Relaxed structures from a DFT study of interstitial As in GeSe2 (I-42d)

They can include metastable forms and reference structures, such as a clean host or a free molecule. Learned potentials proposed many of the starting structures, and made any amorphous part.

A periodic cell (AsGe16Se32, charge -3), relaxed in r2SCAN+rVV10:
49
Lattice="-11.5864 0 0 0 -11.5864 0 -5.7932 -5.7932 9.6418" pbc="T T T"
Ge -5.892 -0.149 0.174
Ge -6.234 -5.719 0.402
Se -1.769 -6.82 0.673
Se -1.272 -1.628 1.077
Se -4.443 -10.193 1.268
Se -10.125 -4.476 1.258
Se -9.908 -10.493 1.35
Se -7.287 -1.517 1.421
Se -7.521 -7.315 1.573
Se -4.715 -4.299 1.563
Ge -11.544 -8.731 1.95
Ge -5.802 -8.67 2.487
Ge -11.502 -2.968 2.47
Ge -5.994 -2.811 3.154
Se -3.859 -12.884 3.406
Se -12.86 -10.214 3.447
Se -7.963 -4.657 3.515
Se -10.306 -7.322 3.55
Se -4.197 -7.279 3.561
Se -12.931 -4.365 3.724
Se -10.237 -13.067 3.795
Se -7.195 -10.026 3.807
Ge -14.243 -8.788 4.629
Ge -14.37 -14.369 4.793
Ge -8.823 -8.573 4.81
Ge -8.779 -3.036 4.873
Se -6.885 -13.232 5.382
Se -4.122 -10.133 5.884
Se -12.912 -7.258 5.917
Se -10.012 -10.22 5.963
Se -7.375 -7.09 6.031
Se -4.232 -4.315 5.975
Se -12.925 -13.116 6.225
Se -10.102 -4.012 6.59
Ge -8.169 -11.572 6.868
Ge -14.405 -5.855 7.123
Ge -14.411 -11.589 7.233
Ge -8.705 -5.73 7.432
Se -6.739 -9.797 7.821
Se -15.893 -7.338 8.198
Se -15.951 -12.958 8.404
Se -12.995 -16.069 8.462
Se -7.099 -16.001 8.616
Se -13.202 -10.061 8.576
Se -10.088 -7.266 8.608
Se -10.757 -13.056 8.805
As -9.147 -11.301 9.054
Ge -5.81 -11.31 9.374
Ge -17.141 -5.929 9.639

A periodic cell (AsGe16Se32, charge -1), relaxed in r2SCAN+rVV10:
49
Lattice="-11.5864 0 0 0 -11.5864 0 -5.7932 -5.7932 9.6418" pbc="T T T"
Ge -11.53 -11.549 0.074
Ge -11.309 -5.567 0.166
Se -4.163 -5.119 0.71
Se -4.485 -10.021 1.141
Se -10.059 -10.042 1.181
Se -7.319 -1.28 1.206
Se -1.366 -1.364 1.339
Se -7.469 -7.226 1.394
Se -9.92 -4.125 1.409
Se -1.1 -6.858 1.642
Ge -5.701 -3.01 1.965
Ge -11.455 -8.693 2.532
Ge -5.913 -8.651 2.452
Ge -11.505 -2.8 2.568
Se -4.394 -13.026 3.349
Se -13.071 -10.104 3.526
Se -7.17 -4.243 3.518
Se -4.381 -7.214 3.583
Se -7.212 -10.174 3.715
Se -13.043 -4.229 3.689
Se -10.12 -12.964 3.852
Se -10.106 -7.368 3.941
Ge -3.067 -14.376 4.692
Ge -8.482 -14.417 4.832
Ge -2.906 -8.643 4.759
Ge -8.611 -8.819 5.066
Se -13.263 -12.83 5.846
Se -6.947 -12.99 5.92
Se -4.438 -4.285 5.949
Se -4.423 -9.983 5.972
Se -13.092 -7.19 5.992
Se -9.973 -4.314 6.013
Se -7.183 -7.258 6.153
Se -9.905 -10.334 6.348
Ge -14.631 -11.455 7.193
Ge -14.574 -5.733 7.159
Ge -8.652 -5.79 7.297
Ge -8.209 -11.642 7.452
Se -11.037 -13.324 7.876
Se -13.076 -15.865 8.255
Se -15.966 -7.186 8.424
Se -7.222 -15.924 8.528
Se -15.913 -12.947 8.518
Se -13.217 -10.084 8.506
Se -6.827 -9.957 8.456
Se -10.173 -7.178 8.474
As -9.04 -13.056 9.248
Ge -11.931 -11.827 9.456
Ge -11.712 -17.301 9.579

A periodic cell (AsGe16Se32, charge -2, atomic moments summing to 0.7 μB), relaxed in r2SCAN+rVV10:
49
Lattice="-11.5864 0 0 0 -11.5864 0 -5.7932 -5.7932 9.6418" pbc="T T T"
Ge -11.404 -0.059 0.031
Ge -11.369 -5.482 0.157
Se -4.176 -5.068 0.759
Se -4.504 -10.047 1.177
Se -7.344 -1.298 1.19
Se -9.843 -10.447 1.263
Se -1.316 -1.426 1.267
Se -7.498 -7.207 1.427
Se -9.919 -4.081 1.388
Se -1.175 -6.593 1.665
Ge -5.698 -2.966 2.013
Ge -11.458 -8.748 2.206
Ge -5.937 -8.649 2.457
Ge -11.512 -2.81 2.587
Se -4.42 -12.96 3.403
Se -13.064 -10.132 3.456
Se -4.383 -7.261 3.61
Se -7.161 -4.202 3.569
Se -13.089 -4.195 3.725
Se -7.23 -10.138 3.763
Se -10.194 -7.415 3.815
Se -10.145 -12.972 3.899
Ge -3.079 -14.319 4.724
Ge -2.846 -8.716 4.704
Ge -8.527 -14.434 4.883
Ge -8.708 -8.755 5.018
Se -13.246 -12.836 5.904
Se -4.4 -10.02 5.937
Se -13.058 -7.203 5.914
Se -7.011 -13.001 5.979
Se -4.415 -4.282 5.955
Se -7.227 -7.229 6.099
Se -9.99 -4.327 6.087
Se -9.936 -10.299 6.349
Ge -14.538 -5.779 7.106
Ge -14.633 -11.465 7.209
Ge -8.622 -5.775 7.343
Ge -8.241 -11.581 7.477
Se -11.01 -13.318 7.969
Se -13.057 -15.896 8.208
Se -15.971 -7.282 8.243
Se -6.822 -9.88 8.37
Se -13.219 -10.09 8.52
Se -10.146 -7.166 8.528
Se -7.141 -15.95 8.573
Se -15.945 -12.912 8.564
As -8.984 -12.964 9.327
Ge -11.928 -11.814 9.505
Ge -11.729 -17.299 9.592

A periodic cell (AsGe16Se32, charge -1), relaxed in HSE06:
49
Lattice="-11.5864 0 0 0 -11.5864 0 -5.7932 -5.7932 9.6418" pbc="T T T"
Ge -11.539 -11.535 0.072
Ge -11.302 -5.582 0.168
Se -4.17 -5.145 0.676
Se -4.502 -10.024 1.148
Se -10.077 -10.049 1.203
Se -7.297 -1.298 1.215
Se -1.353 -1.377 1.319
Se -7.469 -7.208 1.413
Se -9.925 -4.134 1.406
Se -1.096 -6.882 1.611
Ge -5.691 -3.022 1.973
Ge -5.917 -8.646 2.444
Ge -11.461 -8.687 2.539
Ge -11.5 -2.796 2.554
Se -4.4 -13.038 3.366
Se -13.073 -10.084 3.539
Se -7.171 -4.215 3.535
Se -4.383 -7.226 3.572
Se -7.208 -10.153 3.722
Se -13.03 -4.212 3.679
Se -10.117 -12.974 3.839
Se -10.102 -7.373 3.934
Ge -3.055 -14.377 4.687
Ge -8.505 -14.42 4.839
Ge -2.924 -8.646 4.758
Ge -8.604 -8.802 5.065
Se -6.969 -12.992 5.918
Se -13.256 -12.853 5.856
Se -4.413 -4.294 5.937
Se -4.417 -10.004 5.966
Se -13.116 -7.195 5.984
Se -9.979 -4.304 6.035
Se -7.197 -7.257 6.174
Se -9.877 -10.311 6.355
Ge -14.616 -11.463 7.184
Ge -14.562 -5.725 7.158
Ge -8.661 -5.782 7.304
Ge -8.205 -11.633 7.439
Se -11.046 -13.318 7.887
Se -13.066 -15.879 8.261
Se -15.954 -7.154 8.431
Se -7.224 -15.927 8.52
Se -15.89 -12.938 8.521
Se -13.217 -10.094 8.494
Se -6.824 -9.98 8.467
Se -10.176 -7.161 8.484
As -9.066 -13.024 9.214
Ge -11.948 -11.837 9.456
Ge -11.714 -17.304 9.592

A periodic cell (AsGe16Se32, charge -2, net moment 1 μB), relaxed in HSE06:
49
Lattice="-11.5864 0 0 0 -11.5864 0 -5.7932 -5.7932 9.6418" pbc="T T T"
Ge -11.42 -0.058 0.045
Ge -11.373 -5.477 0.153
Se -4.178 -5.115 0.742
Se -4.508 -10.027 1.163
Se -7.313 -1.293 1.224
Se -9.867 -10.443 1.275
Se -1.32 -1.426 1.278
Se -7.493 -7.191 1.434
Se -9.926 -4.075 1.375
Se -1.177 -6.598 1.648
Ge -5.698 -2.998 2.013
Ge -11.471 -8.743 2.218
Ge -5.934 -8.641 2.443
Ge -11.504 -2.802 2.577
Se -4.412 -13.005 3.401
Se -13.071 -10.115 3.467
Se -4.374 -7.271 3.585
Se -7.196 -4.19 3.559
Se -7.228 -10.117 3.75
Se -13.056 -4.191 3.719
Se -10.19 -7.429 3.817
Se -10.156 -12.981 3.91
Ge -3.052 -14.333 4.726
Ge -2.863 -8.71 4.707
Ge -8.535 -14.418 4.887
Ge -8.7 -8.759 5.021
Se -13.245 -12.843 5.923
Se -13.074 -7.194 5.902
Se -4.397 -4.292 5.939
Se -7.005 -12.989 5.97
Se -4.393 -10.011 5.954
Se -7.235 -7.248 6.124
Se -9.976 -4.295 6.112
Se -9.92 -10.305 6.349
Ge -14.537 -5.773 7.106
Ge -14.631 -11.459 7.22
Ge -8.624 -5.778 7.343
Ge -8.23 -11.58 7.465
Se -11.018 -13.312 7.949
Se -13.032 -15.917 8.206
Se -15.977 -7.256 8.25
Se -6.806 -9.89 8.347
Se -13.233 -10.096 8.542
Se -10.148 -7.153 8.525
Se -7.151 -15.968 8.579
Se -15.946 -12.894 8.568
As -9.012 -12.959 9.305
Ge -11.941 -11.827 9.494
Ge -11.716 -17.305 9.602

A periodic cell (AsGe16Se32, net moment 1 μB), relaxed in HSE06:
49
Lattice="-11.5864 0 0 0 -11.5864 0 -5.7932 -5.7932 9.6418" pbc="T T T"
Ge -11.487 -11.54 0.077
Ge -11.259 -5.635 0.111
Se -4.531 -4.497 0.936
Se -7.283 -1.466 1.071
Se -10.024 -10.091 1.24
Se -4.529 -10.054 1.193
Se -1.31 -1.407 1.288
Se -9.907 -4.183 1.377
Se -7.513 -7.119 1.48
Se -1.072 -6.968 1.495
Ge -5.834 -2.955 2.22
Ge -5.943 -8.597 2.43
Ge -11.419 -8.696 2.532
Ge -11.476 -2.84 2.52
Se -4.326 -13.12 3.321
Se -13.046 -10.092 3.501
Se -4.337 -7.215 3.487
Se -12.993 -4.298 3.619
Se -7.2 -4.293 3.606
Se -7.219 -10.096 3.718
Se -10.092 -12.975 3.773
Se -10.112 -7.369 3.965
Ge -2.913 -8.659 4.702
Ge -2.979 -2.901 4.683
Ge -8.518 -14.37 4.865
Ge -8.619 -8.789 5.106
Se -13.222 -12.87 5.741
Se -4.427 -10.062 5.837
Se -6.956 -12.98 5.921
Se -13.106 -7.219 5.952
Se -4.382 -4.307 5.96
Se -9.957 -4.225 6.086
Se -7.184 -7.225 6.164
Se -9.88 -10.33 6.387
Ge -14.623 -11.51 7.075
Ge -14.536 -5.771 7.151
Ge -8.609 -5.728 7.314
Ge -8.214 -11.658 7.474
Se -11.146 -13.132 8.018
Se -13.056 -15.921 8.29
Se -15.864 -12.983 8.435
Se -13.311 -10.071 8.382
Se -15.931 -7.182 8.427
Se -7.147 -15.897 8.528
Se -6.83 -10.016 8.48
Se -10.107 -7.139 8.466
As -9.067 -13.212 9.159
Ge -11.663 -17.331 9.573
Ge -12.023 -11.629 9.589

A periodic cell (AsGe16Se32, charge -3), relaxed in HSE06:
49
Lattice="-11.5864 0 0 0 -11.5864 0 -5.7932 -5.7932 9.6418" pbc="T T T"
Ge -11.368 -0.127 0.005
Ge -5.882 -0.15 0.18
Ge -6.226 -5.726 0.419
Se -1.762 -6.812 0.644
Se -1.282 -1.614 1.077
Se -10.16 -4.476 1.247
Se -4.454 -10.202 1.284
Se -9.95 -10.496 1.384
Se -7.277 -1.522 1.412
Se -7.51 -7.309 1.597
Se -4.714 -4.3 1.562
Ge -11.555 -8.713 1.967
Ge -5.797 -8.669 2.487
Ge -11.519 -2.966 2.456
Ge -6.003 -2.826 3.152
Se -3.843 -12.917 3.388
Se -12.864 -10.2 3.442
Se -7.973 -4.656 3.49
Se -10.28 -7.338 3.552
Se -4.197 -7.291 3.559
Se -12.92 -4.359 3.723
Se -10.239 -13.089 3.773
Se -7.194 -10.011 3.806
Ge -14.255 -8.791 4.627
Ge -14.352 -14.376 4.79
Ge -8.802 -8.576 4.82
Ge -8.781 -3.039 4.849
Se -6.905 -13.224 5.373
Se -4.106 -10.137 5.91
Se -12.942 -7.243 5.888
Se -9.975 -10.231 5.966
Se -4.213 -4.301 5.976
Se -7.388 -7.094 6.055
Se -12.93 -13.128 6.238
Se -10.08 -3.993 6.59
Ge -8.16 -11.585 6.859
Ge -14.406 -5.846 7.121
Ge -14.403 -11.596 7.251
Ge -8.709 -5.72 7.443
Se -6.737 -9.819 7.789
Se -15.908 -7.307 8.2
Se -12.971 -16.084 8.45
Se -15.964 -12.949 8.398
Se -7.107 -16.003 8.621
Se -13.216 -10.082 8.613
Se -10.066 -7.247 8.635
Se -10.747 -13.039 8.809
As -9.148 -11.296 9.043
Ge -5.818 -11.308 9.35

A periodic cell (AsGe16Se32, charge -1), relaxed in DD-RSH-CAM:
49
Lattice="-11.5864 0 0 0 -11.5864 0 -5.7932 -5.7932 9.6418" pbc="T T T"
Ge -11.535 -11.536 0.076
Ge -11.297 -5.589 0.165
Se -4.171 -5.148 0.675
Se -4.509 -10.023 1.147
Se -10.079 -10.053 1.21
Se -7.304 -1.295 1.221
Se -1.351 -1.378 1.315
Se -7.46 -7.206 1.409
Se -9.931 -4.139 1.406
Se -1.083 -6.89 1.606
Ge -5.701 -3.015 1.988
Ge -5.917 -8.645 2.442
Ge -11.455 -8.686 2.544
Ge -11.498 -2.794 2.549
Se -4.394 -13.039 3.369
Se -13.071 -10.073 3.543
Se -7.175 -4.219 3.546
Se -4.387 -7.233 3.576
Se -7.212 -10.138 3.723
Se -13.027 -4.205 3.672
Se -10.115 -12.98 3.838
Se -10.101 -7.372 3.941
Ge -3.053 -14.379 4.684
Ge -8.503 -14.418 4.843
Ge -2.925 -8.644 4.763
Ge -8.607 -8.799 5.07
Se -6.973 -12.988 5.92
Se -13.264 -12.852 5.851
Se -4.408 -4.293 5.935
Se -4.412 -10.013 5.957
Se -13.116 -7.199 5.99
Se -9.974 -4.304 6.032
Se -7.199 -7.253 6.169
Se -9.888 -10.302 6.351
Ge -14.616 -11.464 7.18
Ge -14.565 -5.729 7.153
Ge -8.658 -5.781 7.301
Ge -8.21 -11.622 7.426
Se -11.053 -13.318 7.89
Se -13.069 -15.895 8.265
Se -15.953 -7.149 8.431
Se -7.221 -15.937 8.525
Se -15.889 -12.939 8.513
Se -13.215 -10.1 8.489
Se -6.82 -9.99 8.466
Se -10.172 -7.148 8.485
As -9.065 -13.021 9.205
Ge -11.946 -11.832 9.457
Ge -11.717 -17.31 9.6

A periodic cell (AsGe16Se32, charge -2, net moment 1 μB), relaxed in DD-RSH-CAM:
49
Lattice="-11.5864 0 0 0 -11.5864 0 -5.7932 -5.7932 9.6418" pbc="T T T"
Ge -11.421 -0.057 0.037
Ge -11.37 -5.48 0.152
Se -4.183 -5.115 0.747
Se -4.524 -10.027 1.162
Se -7.303 -1.292 1.223
Se -9.88 -10.449 1.283
Se -1.306 -1.426 1.279
Se -7.479 -7.189 1.433
Se -9.935 -4.072 1.375
Se -1.176 -6.596 1.643
Ge -5.702 -2.999 2.022
Ge -11.475 -8.739 2.216
Ge -5.933 -8.64 2.452
Ge -11.502 -2.801 2.586
Se -4.409 -13.009 3.401
Se -13.069 -10.111 3.464
Se -4.373 -7.267 3.583
Se -7.201 -4.196 3.558
Se -7.226 -10.121 3.75
Se -13.052 -4.193 3.721
Se -10.192 -7.431 3.813
Se -10.156 -12.978 3.911
Ge -3.046 -14.335 4.721
Ge -2.865 -8.708 4.699
Ge -8.536 -14.416 4.88
Ge -8.7 -8.761 5.011
Se -13.254 -12.844 5.927
Se -13.087 -7.194 5.898
Se -4.382 -4.291 5.938
Se -7.018 -12.986 5.97
Se -4.385 -10.009 5.952
Se -7.247 -7.252 6.126
Se -9.961 -4.294 6.114
Se -9.912 -10.303 6.345
Ge -14.535 -5.773 7.112
Ge -14.634 -11.458 7.223
Ge -8.622 -5.779 7.351
Ge -8.234 -11.578 7.468
Se -11.014 -13.308 7.949
Se -13.036 -15.917 8.211
Se -15.977 -7.255 8.247
Se -6.804 -9.897 8.348
Se -13.235 -10.099 8.542
Se -10.147 -7.156 8.524
Se -7.152 -15.964 8.581
Se -15.946 -12.895 8.567
As -9.018 -12.959 9.309
Ge -11.938 -11.825 9.492
Ge -11.714 -17.306 9.595

A periodic cell (AsGe16Se32, net moment 1 μB), relaxed in DD-RSH-CAM:
49
Lattice="-11.5864 0 0 0 -11.5864 0 -5.7932 -5.7932 9.6418" pbc="T T T"
Ge -11.489 -11.54 0.077
Ge -11.256 -5.635 0.112
Se -4.542 -4.497 0.939
Se -7.278 -1.469 1.073
Se -10.03 -10.092 1.242
Se -4.535 -10.054 1.192
Se -1.305 -1.408 1.289
Se -9.908 -4.183 1.377
Se -7.508 -7.121 1.477
Se -1.067 -6.969 1.492
Ge -5.833 -2.958 2.222
Ge -5.942 -8.598 2.432
Ge -11.419 -8.694 2.533
Ge -11.474 -2.841 2.521
Se -4.324 -13.126 3.319
Se -13.046 -10.086 3.501
Se -4.34 -7.214 3.488
Se -12.989 -4.295 3.621
Se -7.197 -4.29 3.608
Se -7.219 -10.095 3.717
Se -10.089 -12.98 3.772
Se -10.113 -7.37 3.966
Ge -2.916 -8.657 4.698
Ge -2.976 -2.901 4.682
Ge -8.518 -14.372 4.865
Ge -8.618 -8.787 5.102
Se -13.226 -12.868 5.739
Se -4.423 -10.062 5.835
Se -6.96 -12.983 5.923
Se -13.111 -7.22 5.951
Se -4.375 -4.306 5.96
Se -9.952 -4.225 6.09
Se -7.189 -7.225 6.165
Se -9.874 -10.326 6.384
Ge -14.624 -11.51 7.073
Ge -14.534 -5.77 7.152
Ge -8.608 -5.729 7.318
Ge -8.215 -11.657 7.473
Se -11.148 -13.126 8.014
Se -13.056 -15.925 8.291
Se -15.862 -12.98 8.436
Se -13.315 -10.072 8.381
Se -15.93 -7.177 8.428
Se -7.15 -15.899 8.532
Se -6.826 -10.021 8.479
Se -10.107 -7.138 8.467
As -9.075 -13.203 9.165
Ge -11.663 -17.333 9.573
Ge -12.026 -11.629 9.586

A periodic cell (AsGe16Se32, charge -3), relaxed in DD-RSH-CAM:
49
Lattice="-11.5864 0 0 0 -11.5864 0 -5.7932 -5.7932 9.6418" pbc="T T T"
Ge -11.367 -0.126 0.006
Ge -5.885 -0.152 0.183
Ge -6.222 -5.725 0.418
Se -1.768 -6.809 0.652
Se -1.278 -1.618 1.071
Se -10.164 -4.475 1.236
Se -4.458 -10.202 1.282
Se -9.947 -10.495 1.377
Se -7.273 -1.526 1.412
Se -7.5 -7.307 1.597
Se -4.719 -4.299 1.562
Ge -11.547 -8.713 1.97
Ge -11.518 -2.968 2.449
Ge -5.798 -8.672 2.486
Ge -5.999 -2.827 3.153
Se -3.84 -12.918 3.399
Se -12.864 -10.185 3.449
Se -7.967 -4.647 3.493
Se -10.281 -7.335 3.555
Se -4.2 -7.302 3.563
Se -12.918 -4.345 3.728
Se -10.242 -13.094 3.769
Se -7.191 -10.003 3.815
Ge -14.254 -8.786 4.639
Ge -14.356 -14.376 4.799
Ge -8.805 -8.572 4.821
Ge -8.786 -3.04 4.85
Se -6.911 -13.233 5.372
Se -4.1 -10.144 5.904
Se -12.939 -7.244 5.903
Se -9.981 -10.228 5.954
Se -4.215 -4.301 5.98
Se -7.39 -7.091 6.051
Se -12.927 -13.126 6.233
Se -10.081 -3.994 6.589
Ge -8.166 -11.58 6.848
Ge -14.408 -5.845 7.121
Ge -14.401 -11.6 7.244
Ge -8.707 -5.717 7.437
Se -6.733 -9.83 7.789
Se -15.905 -7.301 8.202
Se -15.96 -12.945 8.4
Se -12.976 -16.093 8.455
Se -7.105 -16.008 8.62
Se -13.214 -10.094 8.607
Se -10.069 -7.234 8.631
Se -10.749 -13.04 8.812
As -9.15 -11.302 9.034
Ge -5.821 -11.316 9.352
